Tetragonal Nb5Zn from first principles

Nb5Zn was derived from Zr5Zn (P4/mmm) by replacing Zr by Nb.

How was it computed?
We optimised the atoms and lattice with plane-wave PBEsol in VASP, keeping the symmetry. For comparison we relaxed it with the machine-learned potential MACE-MPA-0 and MS-PBEl (VASP).

Computing times, on virtual CPUs of a shared Intel Xeon server
Method | k-points | One run
PBEsol (VASP) | 12×12×3 | 1.8 min on 1 CPU
MS-PBEl (VASP) | 12×12×3 | 5.2 min on 2 CPUs
MACE-MPA-0 | n/a | under 1 s on 1 CPU
One run is the wall time to compute the 6-atom cell from scratch, at fixed geometry with those k-points, plus any analysis of its bands, orbitals and charges, which differs between methods.

The cell's proportions changed by 29% as it relaxed. A machine-learned potential finds that this structure, once disturbed, distorts and gains at least 83 meV per atom. MS-PBEl is a meta-GGA “made simple”, meant for molecules on metals. The density of states is a broadened average over interpolated bands, and can be 20% or more from the value at the Fermi level itself.

Where are the atoms?
The crystal is tetragonal, P4/mmm (No. 123), with a = 2.716 Å, c = 13.890 Å. Its sites are Zn 1d (1/2, 1/2, 1/2); Nb 1a (0, 0, 0), 2g (0, 0, 0.3483), 2h (1/2, 1/2, 0.1744).

What does the calculation predict?
Property | PBEsol | MACE-MPA-0 | MS-PBEl
Formation energy (eV/atom) | 0.077 | 0.040 | 0.067
Volume per atom (Å³) | 17.07 | 17.62 | 17.44
Density of states at E_F (states/eV per atom) | 1.04 | n/a | 1.02
Highest phonon at Γ (cm⁻¹) | 226 | 192 | n/a

It has no band gap in PBEsol, and the states at the Fermi level are mainly Nb d.

What is known of its stability?
At 0 K, PBEsol finds it unstable against strain. In PBEsol it is unstable against its elements.